Relaxed structures: Pb4S3Te

Films of Pb4S3Te with (100) faces were cut to different thicknesses. Each has the bulk's composition, and bare surfaces. Indices refer to the conventional cell of the ordered crystal (C2/m). The in-plane lattice was held at the bulk's, and all atoms relaxed.

Pb4S3Te (C2/m), relaxed in PBE (Quantum ESPRESSO):
{"group": "C2/m", "cell": {"a": 14.426, "b": 4.345, "c": 7.52, "beta": 99.89}, "sites": [["Pb", "4i", 0.1261, 0.5, 0.8915], ["Pb", "4i", 0.1365, 0, 0.3637], ["S", "2a", 0, 0, 0], ["S", "4i", 0.2416, 0, 0.7485], ["Te", "2d", 0, 0.5, 0.5]]}

The (100) surface of Pb4S3Te (C2/m), 7.1 Å film, relaxed in PBE (Quantum ESPRESSO):
8
Lattice="4.3447 0 0 0 7.5205 0 0 0 19.8491" pbc="T T F"
S 2.172 6.386 6.707
Pb 2.172 4.079 7.793
Pb 0 0.131 8.173
S 2.172 1.236 9.925
Te 0 4.997 9.925
Pb 0 2.341 11.676
Pb 2.172 5.914 12.056
S 2.172 3.607 13.142

The (100) surface of Pb4S3Te (C2/m), 14.2 Å film, relaxed in PBE (Quantum ESPRESSO):
16
Lattice="4.3447 0 0 0 7.5205 0 0 0 26.9456" pbc="T T F"
S 2.172 6.766 6.444
Pb 2.172 4.367 7.488
Pb 0 0.207 7.964
Te 0 5.011 9.563
S 2.172 1.218 10.135
Pb 0 2.317 11.651
Pb 2.172 6.511 11.81
S 0 7.518 13.385
S 2.172 3.712 13.561
Pb 0 4.719 15.135
Pb 2.172 1.392 15.294
S 0 2.491 16.811
Te 2.172 6.219 17.382
Pb 2.172 3.502 18.981
Pb 0 6.863 19.458
S 0 4.463 20.502

The (100) surface of Pb4S3Te (C2/m), 21.3 Å film, relaxed in PBE (Quantum ESPRESSO):
24
Lattice="4.3447 0 0 0 7.5205 0 0 0 34.0421" pbc="T T F"
S 2.172 6.79 6.504
Pb 2.172 4.399 7.514
Pb 0 0.252 8.044
Te 0 5.028 9.614
S 2.172 1.195 10.15
Pb 0 2.396 11.691
Pb 2.172 6.518 11.806
S 2.172 3.684 13.444
S 0 0.004 13.482
Pb 0 4.872 15.071
Pb 2.172 1.383 15.237
S 0 2.473 17.021
Te 2.172 6.233 17.021
Pb 2.172 3.562 18.805
Pb 0 0.074 18.971
S 2.172 1.262 20.598
S 0 4.941 20.56
Pb 2.172 5.948 22.236
Pb 0 2.55 22.351
S 2.172 3.75 23.892
Te 0 7.437 24.428
Pb 0 4.693 25.998
Pb 2.172 0.546 26.528
S 2.172 5.676 27.538
